Relaxed structures: La5SbBi4

A uniaxial stress strained La5SbBi4 along [001]. Positive strain is tensile. The atoms and the rest of the lattice relaxed, so that the only stress is the imposed one.

La5SbBi4 (I4/m), -2% uniaxial strain along [001], relaxed in r2SCAN (VASP):
{"group": "I4/m", "cell": {"a": 10.528, "c": 6.505}, "sites": [["Bi", "8h", 0.0996, 0.7004, 0], ["La", "2a", 0, 0, 0], ["La", "8h", 0.099, 0.7021, 0.5], ["Sb", "2b", 0, 0, 0.5]]}

La5SbBi4 (I4/m), -2% uniaxial strain along [001], relaxed in PBEsol (VASP):
{"group": "I4/m", "cell": {"a": 10.348, "c": 6.401}, "sites": [["Bi", "8h", 0.099, 0.6996, 0], ["La", "2a", 0, 0, 0], ["La", "8h", 0.0992, 0.7029, 0.5], ["Sb", "2b", 0, 0, 0.5]]}

La5SbBi4 (I4/m), -1% uniaxial strain along [001], relaxed in r2SCAN (VASP):
{"group": "I4/m", "cell": {"a": 10.507, "c": 6.571}, "sites": [["Bi", "8h", 0.0993, 0.6999, 0], ["La", "2a", 0, 0, 0], ["La", "8h", 0.0991, 0.7025, 0.5], ["Sb", "2b", 0, 0, 0.5]]}

La5SbBi4 (I4/m), -1% uniaxial strain along [001], relaxed in PBEsol (VASP):
{"group": "I4/m", "cell": {"a": 10.338, "c": 6.466}, "sites": [["Bi", "8h", 0.099, 0.6996, 0], ["La", "2a", 0, 0, 0], ["La", "8h", 0.0992, 0.7029, 0.5], ["Sb", "2b", 0, 0, 0.5]]}

La5SbBi4 (I4/m), +1% uniaxial strain along [001], relaxed in r2SCAN (VASP):
{"group": "I4/m", "cell": {"a": 10.484, "c": 6.704}, "sites": [["Bi", "8h", 0.0991, 0.6998, 0], ["La", "2a", 0, 0, 0], ["La", "8h", 0.0991, 0.703, 0.5], ["Sb", "2b", 0, 0, 0.5]]}

La5SbBi4 (I4/m), +1% uniaxial strain along [001], relaxed in PBEsol (VASP):
{"group": "I4/m", "cell": {"a": 10.32, "c": 6.597}, "sites": [["Bi", "8h", 0.099, 0.6997, 0], ["La", "2a", 0, 0, 0], ["La", "8h", 0.0992, 0.7029, 0.5], ["Sb", "2b", 0, 0, 0.5]]}

La5SbBi4 (I4/m), +2% uniaxial strain along [001], relaxed in r2SCAN (VASP):
{"group": "I4/m", "cell": {"a": 10.472, "c": 6.771}, "sites": [["Bi", "8h", 0.0992, 0.6999, 0], ["La", "2a", 0, 0, 0], ["La", "8h", 0.0992, 0.7025, 0.5], ["Sb", "2b", 0, 0, 0.5]]}

La5SbBi4 (I4/m), +2% uniaxial strain along [001], relaxed in PBEsol (VASP):
{"group": "I4/m", "cell": {"a": 10.311, "c": 6.662}, "sites": [["Bi", "8h", 0.099, 0.6997, 0], ["La", "2a", 0, 0, 0], ["La", "8h", 0.0993, 0.7029, 0.5], ["Sb", "2b", 0, 0, 0.5]]}

La5SbBi4 (I4/m), +2% uniaxial strain along [001], other dimensions held, relaxed in r2SCAN (VASP):
{"group": "I4/m", "cell": {"a": 10.495, "c": 6.771}, "sites": [["Bi", "8h", 0.0992, 0.6999, 0], ["La", "2a", 0, 0, 0], ["La", "8h", 0.0992, 0.7026, 0.5], ["Sb", "2b", 0, 0, 0.5]]}

La5SbBi4 (I4/m), +2% uniaxial strain along [001], other dimensions held, relaxed in PBEsol (VASP):
{"group": "I4/m", "cell": {"a": 10.329, "c": 6.662}, "sites": [["Bi", "8h", 0.099, 0.6997, 0], ["La", "2a", 0, 0, 0], ["La", "8h", 0.0992, 0.7029, 0.5], ["Sb", "2b", 0, 0, 0.5]]}
